Crystal record: Li6PSe5Cl (F-43m)

This crystal was modelled from Li6PO5Cl (F-43m) by replacing O by Se.

HSE06: hybrid DFT (VASP), gave the structure
r2SCAN: meta-GGA DFT (VASP), relaxed for itself
SevenNet-0: machine-learned potential, relaxed for itself

Computing times, on virtual CPUs of a shared Intel Xeon server
Method | k-points | One run
HSE06 (VASP) | 3×3×3 | 7.8 min on 2 CPUs
r2SCAN (VASP) | 5×5×5 | 2.2 min on 2 CPUs
LAK (VASP) | 5×5×5 | 5.9 min on 1 CPU
mTASK (VASP) | 5×5×5 | 4.6 min on 1 CPU
sX-LDA (VASP) | 3×3×3 | 2.6 min on 8 CPUs
SevenNet-0 | n/a | under 1 s on 1 CPU
One run is the wall time to compute the 13-atom cell from scratch, at fixed geometry with those k-points, plus any analysis of its bands, orbitals and charges, which differs between methods. Semilocal runs correct the energies, forces and stresses of HSE06 (VASP) for a coarse k-mesh, and a single run's time leaves them out.

A machine-learned potential finds that this structure, once disturbed, distorts and gains at least 79 meV per atom. The formation energy's elemental references include orthorhombic P. The HSE06 k-mesh is coarse, which can put its gap about 0.05 eV off.

data_Li6PSe5Cl
_symmetry_space_group_name_H-M 'F-43m'
_symmetry_Int_Tables_number 216
_cell_length_a 10.748
_cell_length_b 10.748
_cell_length_c 10.748
_cell_angle_alpha 90
_cell_angle_beta 90
_cell_angle_gamma 90
loop_
_atom_site_label
_atom_site_fract_x
_atom_site_fract_y
_atom_site_fract_z
Li1 0 0 0.2256
Se1 0 0 0
Se2 0.1319 0.1319 0.6319
P1 0.25 0.25 0.75
Cl1 0.25 0.25 0.25

Li has 2 Cl at 3.81 and 3 Se at 2.42 to 2.52 Å; P has 4 Se at 2.20 Å.

At 0 K, PBEsol in the program VASP finds it unstable, with imaginary vibration at the zone centre (down to 178i cm⁻¹).

Property | Method and value
Band gap (eV) | HSE06 gives 2.28, r2SCAN gives 1.49
Formation energy (eV/atom) | HSE06 gives −1.053, r2SCAN gives −1.098, SevenNet-0 gives −0.947
Volume per atom (Å³) | HSE06 gives 23.88, r2SCAN gives 23.84, SevenNet-0 gives 24.12
Harmonic-mean electron mass (m_e) | r2SCAN gives 0.332
Highest TO phonon at Γ (cm⁻¹) | SevenNet-0 gives 421

In HSE06 the gap is direct; the valence edge is mainly Cl p and Se p; the conduction edge is mainly Se p and P s. Local-orbital WC in the program PySCF disagrees on the band gap, giving 0.86 eV.